Relaxed structures: Cd3Hg2STe4

Films of Cd3Hg2STe4 with (010) faces were cut to different thicknesses. Each has the bulk's composition, and bare surfaces. Indices refer to the conventional cell of the ordered crystal (Cm). The in-plane lattice was held at the bulk's, and all atoms relaxed.

The (010) surface of Cd3Hg2STe4 (P1), 4.5 Å film, relaxed in HSE06:
20
Lattice="22.7639 -0.01 0 -0.0051 6.3979 0 0 0 15.248" pbc="T T F"
Te 4.568 1.84 6.001
Te 22.716 1.832 6.044
Te 9.241 1.81 6.221
Te 18.075 1.796 6.255
S 13.669 1.852 6.805
Cd 2.268 3.06 7.006
Cd 6.866 2.947 7.146
Hg 20.429 2.957 7.197
Cd 11.503 2.918 7.444
Hg 15.853 2.938 7.479
Cd 0.119 6.122 7.804
Hg 4.468 6.142 7.769
Cd 18.245 6.141 8.102
Hg 9.044 6.16 8.051
Cd 13.647 6.254 8.241
S 2.284 5.056 8.443
Te 6.691 5 8.992
Te 20.62 5.004 9.027
Te 11.332 5.036 9.204
Te 15.947 5.034 9.246

The (010) surface of Cd3Hg2STe4 (P1), 4.5 Å film, relaxed in PBEsol:
20
Lattice="22.553 0.0039 0 -0.0012 6.348 0 0 0 15.248" pbc="T T F"
Te 4.527 1.836 6.031
Te 22.523 1.834 6.06
Te 9.155 1.808 6.222
Te 17.91 1.793 6.24
S 13.535 1.842 6.752
Cd 2.251 3.043 7.051
Cd 6.808 2.925 7.178
Hg 20.239 2.942 7.208
Cd 11.4 2.897 7.447
Hg 15.695 2.918 7.466
Cd 0.123 6.07 7.8
Hg 4.418 6.091 7.782
Hg 8.962 6.113 8.04
Cd 18.084 6.101 8.07
Cd 13.527 6.219 8.197
S 2.258 5.015 8.495
Te 6.633 4.965 9.007
Te 20.431 4.984 9.025
Te 11.246 5.006 9.187
Te 15.803 5.012 9.217

The (010) surface of Cd3Hg2STe4 (P1), 4.5 Å film, relaxed in r2SCAN:
20
Lattice="22.7831 0.0055 0 -0.0008 6.3907 0 0 0 15.248" pbc="T T F"
Te 22.742 1.85 6.041
Te 4.574 1.852 5.995
Te 9.252 1.824 6.208
Te 18.09 1.804 6.24
S 13.678 1.861 6.785
Cd 2.272 3.055 7.026
Cd 6.875 2.942 7.159
Hg 20.441 2.964 7.21
Cd 11.514 2.916 7.454
Hg 15.87 2.943 7.488
Cd 0.122 6.108 7.794
Hg 4.478 6.135 7.76
Hg 9.049 6.157 8.038
Cd 18.267 6.14 8.089
Cd 13.663 6.253 8.221
S 2.287 5.054 8.463
Te 6.699 4.996 9.008
Te 20.643 5.022 9.039
Te 11.35 5.043 9.206
Te 15.965 5.05 9.252

The (010) surface of Cd3Hg2STe4 (P1), 6.7 Å film, relaxed in HSE06:
30
Lattice="22.7639 -0.01 0 -0.0051 6.3979 0 0 0 17.4932" pbc="T T F"
Te 18.128 1.521 6.227
Te 9.18 1.572 6.199
Te 4.468 1.673 6.247
Te 0.095 1.638 6.289
S 13.635 1.644 6.559
Hg 15.807 2.809 6.944
Hg 20.45 2.836 6.92
Cd 6.868 2.95 6.875
Cd 11.525 2.892 6.917
Cd 2.263 3.205 7.028
Cd 0.21 0.183 8.746
Cd 18.214 0.173 8.747
Cd 13.63 0.332 8.747
Hg 4.447 0.397 8.746
Hg 9.069 0.366 8.747
S 2.311 5.039 8.745
Te 6.761 5.017 8.746
Te 11.371 4.991 8.747
Te 15.863 4.956 8.748
Te 20.562 4.965 8.746
Cd 2.264 3.205 10.463
Hg 15.807 2.808 10.551
Hg 20.45 2.836 10.572
Cd 6.868 2.95 10.617
Cd 11.525 2.893 10.577
S 13.634 1.644 10.935
Te 0.095 1.638 11.202
Te 4.468 1.672 11.244
Te 18.128 1.521 11.267
Te 9.18 1.572 11.294

The (010) surface of Cd3Hg2STe4 (P1), 6.7 Å film, relaxed in PBEsol:
30
Lattice="22.553 0.0039 0 -0.0012 6.348 0 0 0 17.4932" pbc="T T F"
Te 17.957 1.518 6.248
Te 9.099 1.56 6.207
Te 0.106 1.619 6.307
Te 4.433 1.655 6.257
S 13.5 1.626 6.56
Cd 6.809 2.91 6.934
Hg 15.649 2.793 7.001
Hg 20.263 2.817 6.975
Cd 11.412 2.863 6.979
Cd 2.256 3.161 7.08
Cd 0.222 0.202 8.746
Cd 18.057 0.21 8.747
Hg 4.385 0.395 8.746
Hg 8.972 0.385 8.746
Cd 13.499 0.361 8.748
S 2.301 5.018 8.745
Te 6.693 4.997 8.745
Te 11.265 4.982 8.747
Te 15.723 4.961 8.749
Te 20.389 4.968 8.746
Cd 2.255 3.161 10.411
Hg 15.649 2.791 10.496
Hg 20.263 2.818 10.517
Cd 11.412 2.863 10.515
Cd 6.809 2.91 10.557
S 13.499 1.626 10.936
Te 17.958 1.518 11.247
Te 0.106 1.618 11.185
Te 4.433 1.655 11.234
Te 9.098 1.56 11.285

The (010) surface of Cd3Hg2STe4 (P1), 6.7 Å film, relaxed in r2SCAN:
30
Lattice="22.7831 0.0055 0 -0.0008 6.3907 0 0 0 17.4932" pbc="T T F"
Te 18.143 1.518 6.223
Te 9.188 1.581 6.177
Te 4.479 1.682 6.225
Te 0.108 1.63 6.285
S 13.635 1.634 6.553
Hg 20.468 2.824 6.948
Cd 6.879 2.949 6.895
Cd 11.532 2.885 6.945
Hg 15.816 2.792 6.973
Cd 2.271 3.197 7.047
Cd 0.228 0.19 8.745
Cd 18.235 0.19 8.747
Cd 13.63 0.337 8.748
Hg 9.059 0.431 8.746
Hg 4.451 0.458 8.745
S 2.331 5.045 8.746
Te 6.764 5.032 8.744
Te 11.365 5.003 8.747
Te 20.597 4.987 8.745
Te 15.88 4.97 8.75
Cd 2.27 3.197 10.445
Hg 15.817 2.789 10.526
Hg 20.47 2.825 10.543
Cd 11.532 2.885 10.55
Cd 6.878 2.95 10.594
S 13.634 1.634 10.943
Te 0.109 1.629 11.205
Te 18.146 1.518 11.271
Te 9.187 1.581 11.315
Te 4.479 1.682 11.265

The (010) surface of Cd3Hg2STe4 (P1), 9.0 Å film, relaxed in HSE06:
40
Lattice="22.7639 -0.01 0 -0.0051 6.3979 0 0 0 19.7384" pbc="T T F"
Te 9.228 1.606 6.145
Te 18.081 1.598 6.125
Te 0.071 1.655 6.145
Te 4.472 1.675 6.132
S 13.649 1.669 6.655
Cd 6.871 2.832 6.964
Hg 20.44 2.796 6.951
Hg 15.82 2.842 7.102
Cd 11.525 2.87 7.101
Cd 2.258 3.08 7.116
Hg 4.434 0.092 8.416
Cd 0.175 0.048 8.453
Hg 9.082 0.128 8.505
Cd 18.217 0.089 8.496
Cd 13.653 0.323 8.768
Te 6.767 4.898 8.821
Te 20.542 4.898 8.776
S 2.279 4.963 8.753
Te 11.423 4.943 8.934
Te 15.867 4.936 8.913
Te 0.043 1.749 10.804
Te 4.488 1.742 10.825
Te 18.151 1.695 10.917
Te 9.162 1.704 10.962
S 13.663 1.759 10.985
Cd 2.268 3.527 10.97
Cd 6.833 3.293 11.242
Hg 20.461 3.321 11.233
Cd 11.555 3.242 11.285
Hg 15.813 3.286 11.322
Hg 4.435 6.045 12.636
Cd 0.141 6.073 12.637
Cd 13.638 6.274 12.622
Hg 9.056 5.999 12.787
Cd 18.25 6.026 12.774
S 2.264 4.873 13.083
Te 6.697 4.802 13.613
Te 11.451 4.849 13.593
Te 20.608 4.8 13.594
Te 15.851 4.868 13.606

The (010) surface of Cd3Hg2STe4 (P1), 9.0 Å film, relaxed in PBEsol:
40
Lattice="22.553 0.0039 0 -0.0012 6.348 0 0 0 19.7384" pbc="T T F"
Te 0.088 1.637 6.182
Te 9.148 1.598 6.17
Te 17.908 1.597 6.151
Te 4.435 1.667 6.165
S 13.514 1.65 6.658
Cd 6.814 2.788 7.039
Hg 20.253 2.768 7.006
Cd 11.413 2.836 7.172
Hg 15.659 2.822 7.16
Cd 2.248 3.036 7.196
Hg 4.38 0.092 8.439
Cd 0.181 0.059 8.477
Hg 8.983 0.147 8.53
Cd 18.058 0.115 8.503
Cd 13.526 0.335 8.77
S 2.26 4.934 8.788
Te 6.703 4.867 8.849
Te 20.363 4.887 8.79
Te 15.73 4.927 8.932
Te 11.32 4.925 8.952
Te 0.044 1.75 10.786
Te 4.454 1.751 10.806
Te 9.087 1.711 10.948
Te 17.98 1.695 10.889
S 13.537 1.762 10.951
Cd 2.249 3.508 10.968
Cd 6.781 3.287 11.235
Hg 20.259 3.324 11.208
Cd 11.457 3.234 11.261
Hg 15.656 3.268 11.299
Cd 13.524 6.212 12.542
Cd 0.137 6.008 12.566
Hg 4.382 5.994 12.578
Hg 8.976 5.94 12.732
Cd 18.09 5.964 12.699
S 2.237 4.823 13.08
Te 6.631 4.769 13.587
Te 11.364 4.813 13.556
Te 15.711 4.843 13.573
Te 20.424 4.775 13.568

The (010) surface of Cd3Hg2STe4 (P1), 9.0 Å film, relaxed in r2SCAN:
40
Lattice="22.7831 0.0055 0 -0.0008 6.3907 0 0 0 19.7384" pbc="T T F"
Te 0.083 1.648 6.137
Te 9.241 1.62 6.13
Te 18.09 1.606 6.109
Te 4.483 1.688 6.116
S 13.653 1.669 6.644
Cd 6.883 2.816 7
Hg 20.457 2.78 6.971
Hg 15.831 2.836 7.133
Cd 11.532 2.86 7.136
Cd 2.264 3.061 7.145
Hg 4.437 0.1 8.398
Cd 0.182 0.054 8.451
Cd 18.235 0.106 8.48
Hg 9.079 0.154 8.501
Cd 13.662 0.339 8.766
Te 6.775 4.899 8.838
Te 20.568 4.917 8.771
S 2.283 4.962 8.763
Te 11.435 4.954 8.944
Te 15.885 4.954 8.924
Te 0.044 1.756 10.794
Te 4.494 1.756 10.814
Te 18.167 1.707 10.9
Te 9.176 1.719 10.967
S 13.675 1.77 10.975
Cd 2.27 3.532 10.972
Hg 20.47 3.352 11.237
Cd 6.843 3.298 11.258
Cd 11.573 3.252 11.287
Hg 15.828 3.298 11.34
Hg 4.439 6.029 12.605
Cd 0.141 6.053 12.602
Cd 13.655 6.259 12.593
Cd 18.274 6.014 12.738
Hg 9.065 5.973 12.767
S 2.262 4.861 13.094
Te 6.698 4.798 13.629
Te 11.474 4.846 13.601
Te 20.632 4.818 13.608
Te 15.874 4.886 13.622
